Relaxed structures: MgSiO3

The amount of Al in MgSiO3 was varied, by putting it in place of one Si atom in cells of 30 and 20 atoms. In each cell the atoms and the lattice relaxed.

Al substituting for Si in MgSiO3 (C2/m), 16.7% Al, spin-polarized, relaxed in PBEsol (Quantum ESPRESSO):
30
Lattice="-1.371 0 6.1754 5.3598 -4.2137 -0.1858 5.3598 4.2137 -0.1858" pbc="T T T"
O 7.351 -1.405 0.745
Mg 9.177 0.027 0.72
O 7.334 1.433 0.754
Mg 3.879 -1.405 0.904
O 1.974 -0.029 0.94
Mg 3.817 1.378 0.906
O 5.125 2.809 1.103
O 5.131 -2.824 1.164
O 5.131 0.014 1.164
Si 6.629 -2.804 1.815
Si 6.629 -0.005 1.815
Si 6.672 2.809 1.767
O 8.289 0.055 2.616
O 2.949 -1.405 2.815
O 2.929 1.349 2.802
O 6.345 -1.405 2.952
O 6.367 1.438 2.961
O 1.007 -0.033 3.146
Si 2.716 -2.808 4.012
Si 2.716 -0.001 4.012
Al 2.691 2.809 4.049
O 4.247 -2.826 4.58
O 4.247 0.017 4.58
O 4.294 2.809 4.81
Mg 5.479 -1.405 4.878
O 7.324 0.11 4.896
Mg 5.563 1.37 4.92
O 2.052 -1.405 5.042
Mg 0.203 0.035 5.106
O 1.964 1.295 5.082

Al substituting for Si in MgSiO3 (C2/m), 25% Al, spin-polarized, relaxed in PBEsol (Quantum ESPRESSO):
20
Lattice="-5.3644 -1.388 0.1817 -0.0189 5.6253 0.0078 1.3619 2.7994 -6.1573" pbc="T T T"
Mg -0.184 2.804 -5.061
Mg -0.159 5.58 -5.087
O -2.034 7.034 -5.057
O -2.022 4.219 -5.012
O -4.208 5.629 -4.759
O -4.256 2.799 -4.61
Si -2.745 2.821 -3.983
Si -2.686 5.63 -4.006
O -1.077 2.768 -3.174
O -1.056 5.681 -3.174
O -3.009 1.39 -2.857
O -3.051 4.242 -2.858
Si -1.281 1.413 -1.96
Al -1.313 4.221 -1.94
O 0.255 1.424 -1.398
O -5.083 2.827 -0.956
O -2.023 0.08 -0.907
Mg -3.781 1.399 -0.878
O -2.031 2.731 -0.914
Mg -3.833 4.285 -0.905
